Trigonal IrPtAl3 from first principles

This crystal was modelled from IrAgAl3 (P3m1; itself made from Pt2Al3 by substitution) by replacing Ag by Pt.

VASP relaxed the cell in PBE, with PBE PAW potentials (Al, Ir, Pt), a 500 eV cutoff, Gaussian smearing of 0.1 eV. A copy was also relaxed with the machine-learned potential MACE-MPA-0.

Computing times, on virtual CPUs of a shared server
Method | k-points | One run
PBE (VASP) | 9×9×7 | 72 s on 1 CPU
r2SCAN+rVV10 (VASP) | 9×9×7 | 4 min on 1 CPU
MACE-MPA-0 | n/a | under 1 s on 1 CPU
One run is the wall time to compute the 5-atom cell from scratch, at fixed geometry with those k-points, plus any analysis of its bands, orbitals and charges, which differs between methods.

The density of states is a broadened average over interpolated bands, and can be 20% or more from the value at the Fermi level itself.

Property | PBE | MACE-MPA-0
Formation energy (eV/atom) | −0.901 | −0.918
Volume per atom (Å³) | 16.04 | 16.09
Bulk modulus (GPa) | n/a | 169
Density of states at E_F (states/eV per atom) | 0.35 | n/a

It has no band gap in PBE.

At 0 K, MACE-MPA-0 finds no imaginary vibration in a supercell of 40 atoms.

data_IrPtAl3
_symmetry_space_group_name_H-M 'P3m1'
_symmetry_Int_Tables_number 156
_cell_length_a 4.205
_cell_length_b 4.205
_cell_length_c 5.239
_cell_angle_alpha 90
_cell_angle_beta 90
_cell_angle_gamma 120
loop_
_atom_site_label
_atom_site_fract_x
_atom_site_fract_y
_atom_site_fract_z
Al1 0 0 0.9777
Al2 0.3333 0.6667 0.6489
Al3 0.6667 0.3333 0.3617
Pt1 0.3333 0.6667 0.17
Ir1 0.6667 0.3333 0.8417